Relaxed structures: La6Sb2AsTe3

In La6Sb2AsTe3, one La atom in 18 (next to 2 As, 1 Sb and 3 Te) was replaced by K, Y or Ba. All runs used one cell of 36 atoms, in which the atoms and the lattice relaxed.

La6Sb2AsTe3 (P-1), relaxed in r2SCAN:
{"group": "P-1", "cell": {"a": 4.557, "b": 9.191, "c": 10.247, "alpha": 103.31, "beta": 102.81, "gamma": 90.01}, "sites": [["As", "1a", 0, 0, 0], ["La", "2i", 0.1576, 0.0835, 0.3154], ["La", "2i", 0.168, 0.5784, 0.3358], ["La", "2i", 0.4992, 0.7709, 0.9986], ["Sb", "2i", 0.334, 0.6674, 0.668], ["Te", "1c", 0, 0.5, 0], ["Te", "2i", 0.3311, 0.1654, 0.662]]}

La6Sb2AsTe3 (P-1), relaxed in PBEsol:
{"group": "P-1", "cell": {"a": 4.49, "b": 9.036, "c": 10.078, "alpha": 103.16, "beta": 102.83, "gamma": 90.01}, "sites": [["As", "1a", 0, 0, 0], ["La", "2i", 0.1582, 0.0828, 0.3167], ["La", "2i", 0.1677, 0.58, 0.3354], ["La", "2i", 0.4999, 0.7693, 0.9999], ["Sb", "2i", 0.3341, 0.667, 0.6681], ["Te", "1c", 0, 0.5, 0], ["Te", "2i", 0.3306, 0.1649, 0.661]]}

La6Sb2AsTe3 (P-1), relaxed in HSE06:
{"group": "P-1", "cell": {"a": 4.532, "b": 9.154, "c": 10.203, "alpha": 103.38, "beta": 102.78, "gamma": 90.01}, "sites": [["As", "1a", 0, 0, 0], ["La", "2i", 0.1571, 0.0834, 0.3146], ["La", "2i", 0.1679, 0.5782, 0.3357], ["La", "2i", 0.4991, 0.7714, 0.9986], ["Sb", "2i", 0.3339, 0.6671, 0.6677], ["Te", "1c", 0, 0.5, 0], ["Te", "2i", 0.3308, 0.1653, 0.6615]]}

K substituting for La (next to 2 As, 1 Sb and 3 Te) in La6Sb2AsTe3 (P-1), 1 in 18, relaxed in r2SCAN:
36
Lattice="-2.1641 4.5827 8.944 -10.0187 6.8745 -0.0031 -10.0194 -6.8756 -0.0022" pbc="T T T"
As -10.005 2.293 0.006
As -10.044 -2.185 0.094
As -10.038 6.77 0.072
La -7.058 -2.279 0.738
La -17.069 -0.014 0.739
La -7.028 2.292 0.747
Te -13.764 -0.004 1.474
Te -3.732 2.295 1.464
Te -13.768 4.584 1.473
La -10.493 -4.596 2.004
La -10.516 0.042 2.111
La -10.508 4.555 2.082
Sb -7.412 0.003 2.976
Sb -17.438 2.292 2.953
Sb -7.408 4.579 2.976
La -14.289 -2.283 3.772
La -4.279 0.001 3.765
La -14.303 2.281 3.77
Te -11.083 -2.385 4.395
Te -11.094 2.362 4.448
Te -11.123 6.882 4.461
La -7.906 2.29 5.185
La -17.928 4.586 5.165
La -7.949 6.872 5.163
Sb -14.867 -0.002 5.948
Sb -4.764 2.292 5.963
Sb -14.787 4.583 5.962
K -11.641 -0.012 6.806
La -11.705 4.59 6.902
La -11.701 9.162 6.899
Te -8.36 -0.004 7.487
Te -18.462 2.294 7.455
Te -8.445 4.582 7.466
La -15.149 2.296 8.181
La -5.134 4.579 8.184
La -15.144 6.874 8.197

K substituting for La (next to 2 As, 1 Sb and 3 Te) in La6Sb2AsTe3 (P-1), 1 in 18, relaxed in PBEsol:
36
Lattice="-2.1177 4.5141 8.7974 -9.8524 6.7713 -0.0146 -9.8521 -6.7709 -0.0146" pbc="T T T"
As -9.836 2.261 -0.004
As -9.875 -2.151 0.079
As -9.869 6.667 0.053
La -6.925 -2.246 0.712
La -16.768 -0.012 0.701
La -6.894 2.259 0.721
Te -13.542 -0.001 1.431
Te -3.677 2.261 1.435
Te -13.546 4.514 1.429
La -10.33 -4.53 1.966
La -10.346 4.49 2.046
La -10.354 0.043 2.075
Sb -7.288 0.004 2.92
Sb -17.147 2.258 2.888
Sb -7.284 4.511 2.921
La -14.041 -2.249 3.681
La -4.198 0.002 3.685
La -14.054 2.25 3.681
Te -10.894 -2.345 4.313
Te -10.906 2.324 4.371
Te -10.933 6.779 4.373
La -7.775 2.259 5.101
La -17.63 4.517 5.07
La -7.817 6.77 5.082
Sb -14.605 0 5.833
Sb -14.533 4.518 5.847
Sb -4.676 2.257 5.858
K -11.434 -0.011 6.687
La -11.486 4.525 6.765
La -11.482 9.023 6.758
Te -18.135 2.26 7.314
Te -8.286 4.515 7.338
Te -8.208 -0.003 7.356
La -14.903 2.264 8.038
La -5.055 4.51 8.053
La -14.89 6.772 8.054

K substituting for La (next to 2 As, 1 Sb and 3 Te) in La6Sb2AsTe3 (P-1), 1 in 18, relaxed in HSE06:
36
Lattice="-2.1559 4.561 8.9015 -9.9755 6.8417 -0.0016 -9.9764 -6.8429 -0.0011" pbc="T T T"
As -9.961 2.282 0.009
As -10 -2.179 0.091
As -9.994 6.741 0.068
La -7.032 -2.266 0.734
La -16.999 -0.017 0.739
La -7.002 2.28 0.742
Te -13.709 -0.004 1.468
Te -3.719 2.286 1.456
Te -13.712 4.562 1.468
La -10.448 -4.574 1.995
La -10.472 0.045 2.102
La -10.463 4.531 2.074
Sb -17.363 2.281 2.943
Sb -7.38 0.004 2.963
Sb -7.376 4.556 2.965
La -4.261 0.001 3.749
La -14.228 -2.273 3.756
La -14.244 2.27 3.753
Te -11.036 -2.377 4.375
Te -11.047 2.351 4.429
Te -11.077 6.851 4.438
La -17.851 4.566 5.14
La -7.918 6.839 5.139
La -7.873 2.279 5.164
Sb -14.8 -0.002 5.922
Sb -4.746 2.281 5.934
Sb -14.726 4.562 5.934
K -11.588 -0.013 6.77
La -11.655 4.573 6.872
La -11.652 9.115 6.873
Te -18.38 2.283 7.42
Te -8.406 4.561 7.432
Te -8.32 -0.005 7.455
La -15.082 2.289 8.144
La -5.111 4.556 8.149
La -15.074 6.84 8.161

Y substituting for La (next to 2 As, 1 Sb and 3 Te) in La6Sb2AsTe3 (P-1), 1 in 18, relaxed in r2SCAN:
36
Lattice="-2.165 4.5468 8.9136 -9.9676 6.8228 0.0091 -9.9637 -6.8172 0.0099" pbc="T T T"
La -7.001 -2.275 0.744
La -7.011 2.276 0.745
La -16.969 0.009 0.756
Te -13.693 0.003 1.481
Te -3.725 2.276 1.477
Te -13.691 4.549 1.483
La -10.445 -0.014 2.032
La -10.448 4.556 2.045
La -10.447 -4.534 2.065
Sb -7.374 -0.001 2.965
Sb -17.337 2.278 2.983
Sb -7.377 4.551 2.97
La -14.214 -2.269 3.769
La -4.251 0.001 3.759
La -14.211 2.276 3.767
Te -11.058 -2.199 4.53
Te -11.056 2.206 4.514
Te -11.028 6.823 4.47
La -7.876 2.274 5.155
La -17.84 4.552 5.168
La -7.833 6.822 5.172
Sb -4.758 2.275 5.95
Sb -14.638 0.003 5.977
Sb -14.721 4.55 5.958
La -11.645 4.542 6.872
La -11.651 9.107 6.879
Y -11.695 0.001 6.955
Te -8.516 0.002 7.414
Te -8.399 4.547 7.442
Te -18.366 2.28 7.453
La -15.087 2.274 8.179
La -5.123 4.551 8.172
La -15.113 6.823 8.175
As -12.118 -2.215 8.89
As -12.116 2.221 8.878
As -12.145 6.823 8.916

Y substituting for La (next to 2 As, 1 Sb and 3 Te) in La6Sb2AsTe3 (P-1), 1 in 18, relaxed in PBEsol:
36
Lattice="-2.116 4.4785 8.7677 -9.8016 6.7209 -0.0057 -9.7973 -6.7146 -0.0046" pbc="T T T"
La -6.87 -2.242 0.715
La -16.672 0.011 0.712
La -6.879 2.242 0.715
Te -13.472 0.002 1.434
Te -3.672 2.242 1.445
Te -13.471 4.482 1.436
La -10.287 -4.461 2.033
La -10.283 -0.016 1.994
La -10.288 4.486 2.013
Sb -7.248 -0.001 2.909
Sb -17.046 2.245 2.912
Sb -7.251 4.483 2.912
La -13.963 -2.234 3.676
La -4.164 0.002 3.681
La -13.962 2.241 3.673
Te -10.866 -2.163 4.443
Te -10.864 2.169 4.424
Te -10.834 6.723 4.385
La -7.743 2.24 5.073
La -17.541 4.485 5.072
La -7.698 6.72 5.091
Sb -4.666 2.242 5.846
Sb -14.463 4.48 5.838
Sb -14.384 0.003 5.857
La -11.425 4.472 6.729
La -11.432 8.973 6.739
Y -11.471 0 6.811
Te -8.351 0.002 7.285
Te -18.041 2.248 7.31
Te -8.24 4.478 7.313
La -14.838 2.239 8.032
La -5.04 4.484 8.041
La -14.873 6.721 8.026
As -11.905 -2.186 8.738
As -11.902 2.193 8.719
As -11.933 6.721 8.753

Y substituting for La (next to 2 As, 1 Sb and 3 Te) in La6Sb2AsTe3 (P-1), 1 in 18, relaxed in HSE06:
36
Lattice="-2.1609 4.5219 8.8752 -9.925 6.7866 0.0143 -9.9191 -6.7781 0.0152" pbc="T T T"
La -6.975 -2.258 0.745
La -6.989 2.265 0.744
La -16.9 0.009 0.762
Te -13.639 0.004 1.482
Te -3.715 2.263 1.47
Te -13.637 4.526 1.483
La -10.4 -0.008 2.025
La -10.405 4.528 2.039
La -10.402 -4.508 2.06
Sb -7.341 0 2.957
Sb -17.261 2.268 2.978
Sb -7.344 4.528 2.962
La -4.232 0.002 3.748
La -14.153 -2.256 3.76
La -14.151 2.267 3.757
Te -11.012 -2.18 4.519
Te -11.011 2.19 4.505
Te -10.982 6.788 4.455
La -7.845 2.264 5.132
La -17.764 4.529 5.151
La -7.804 6.785 5.151
Sb -4.742 2.263 5.924
Sb -14.662 4.526 5.937
Sb -14.579 0.005 5.957
Y -11.646 0.003 6.93
La -11.599 4.524 6.851
La -11.606 9.055 6.859
Te -8.48 0.003 7.385
Te -18.285 2.27 7.429
Te -8.363 4.523 7.413
La -5.102 4.522 8.14
La -15.044 6.787 8.15
La -15.021 2.267 8.152
As -12.068 2.213 8.845
As -12.07 -2.202 8.858
As -12.097 6.787 8.882

Ba substituting for La (next to 2 As, 1 Sb and 3 Te) in La6Sb2AsTe3 (P-1), 1 in 18, relaxed in r2SCAN:
36
Lattice="-2.17 4.5797 8.9569 -10.0346 6.8731 -0.0018 -10.0318 -6.8692 0.0005" pbc="T T T"
As -10.013 2.294 0.01
As -10.053 -2.205 0.077
As -10.049 6.79 0.05
La -7.051 -2.27 0.761
La -17.08 -0.017 0.757
La -7.037 2.293 0.752
Te -13.778 0.003 1.487
Te -3.743 2.29 1.472
Te -13.784 4.584 1.481
La -10.514 -4.603 2.03
La -10.521 0.043 2.093
La -10.519 4.566 2.067
Sb -7.426 0.007 2.988
Sb -17.467 2.291 2.965
Sb -7.426 4.578 2.982
La -14.328 -2.289 3.772
La -4.292 0.001 3.775
La -14.337 2.293 3.772
Te -11.1 -2.382 4.397
Te -11.109 2.38 4.433
Te -11.147 6.874 4.467
La -7.906 2.298 5.19
La -17.941 4.58 5.177
La -7.974 6.869 5.168
Sb -14.912 0.002 5.957
Sb -4.77 2.291 5.976
Sb -14.808 4.583 5.978
Ba -11.665 -0.001 6.82
La -11.723 4.602 6.916
La -11.722 9.142 6.909
Te -8.341 -0.001 7.511
Te -18.492 2.294 7.47
Te -8.464 4.581 7.479
La -15.193 2.304 8.206
La -5.165 4.568 8.203
La -15.153 6.874 8.216

Ba substituting for La (next to 2 As, 1 Sb and 3 Te) in La6Sb2AsTe3 (P-1), 1 in 18, relaxed in PBEsol:
36
Lattice="-2.1228 4.51 8.8094 -9.8671 6.7689 -0.0144 -9.8633 -6.7634 -0.0123" pbc="T T T"
As -9.842 2.261 -0.001
As -9.879 6.686 0.031
As -9.884 -2.171 0.064
La -6.918 -2.238 0.732
La -16.779 -0.013 0.714
La -6.902 2.259 0.726
Te -13.555 0.005 1.442
Te -3.687 2.256 1.442
Te -13.56 4.514 1.436
La -10.349 -4.536 1.99
La -10.356 4.501 2.03
La -10.359 0.043 2.061
Sb -7.301 0.007 2.932
Sb -17.173 2.257 2.898
Sb -7.301 4.51 2.926
La -14.075 -2.253 3.682
La -4.21 0.001 3.694
La -14.083 2.26 3.684
Te -10.909 -2.344 4.312
Te -10.919 2.346 4.351
Te -10.957 6.769 4.378
La -7.777 2.264 5.108
La -17.645 4.511 5.082
La -7.844 6.764 5.086
Sb -14.651 0.003 5.841
Sb -4.682 2.254 5.871
Sb -14.552 4.516 5.862
Ba -11.454 0 6.693
La -11.503 4.533 6.777
La -11.5 9.004 6.765
Te -18.163 2.26 7.328
Te -8.185 0 7.381
Te -8.303 4.513 7.351
La -14.941 2.269 8.062
La -5.081 4.499 8.069
La -14.896 6.771 8.073

Ba substituting for La (next to 2 As, 1 Sb and 3 Te) in La6Sb2AsTe3 (P-1), 1 in 18, relaxed in HSE06:
36
Lattice="-2.164 4.556 8.9144 -9.9911 6.8393 0.001 -9.9862 -6.8321 0.0039" pbc="T T T"
As -9.969 2.284 0.015
As -10.004 6.761 0.047
As -10.007 -2.197 0.077
La -7.012 2.282 0.749
La -7.025 -2.253 0.759
La -17.011 -0.018 0.76
Te -13.723 0.004 1.484
Te -3.731 2.28 1.464
Te -13.728 4.563 1.478
La -10.466 -4.58 2.022
La -10.475 0.049 2.086
La -10.473 4.54 2.059
Sb -7.393 0.008 2.977
Sb -17.39 2.282 2.958
Sb -7.394 4.556 2.972
La -14.266 -2.277 3.76
La -4.274 0.002 3.76
La -14.275 2.284 3.758
Te -11.052 -2.37 4.379
Te -11.062 2.371 4.417
Te -11.101 6.841 4.446
La -7.945 6.832 5.145
La -7.874 2.288 5.168
La -17.864 4.56 5.155
Sb -14.844 0.004 5.934
Sb -4.753 2.278 5.947
Sb -14.747 4.562 5.952
Ba -11.611 0.001 6.784
La -11.673 4.585 6.888
La -11.674 9.093 6.884
Te -18.408 2.285 7.439
Te -8.424 4.559 7.447
Te -8.304 -0.001 7.481
La -15.122 2.298 8.172
La -5.14 4.541 8.167
La -15.082 6.84 8.183
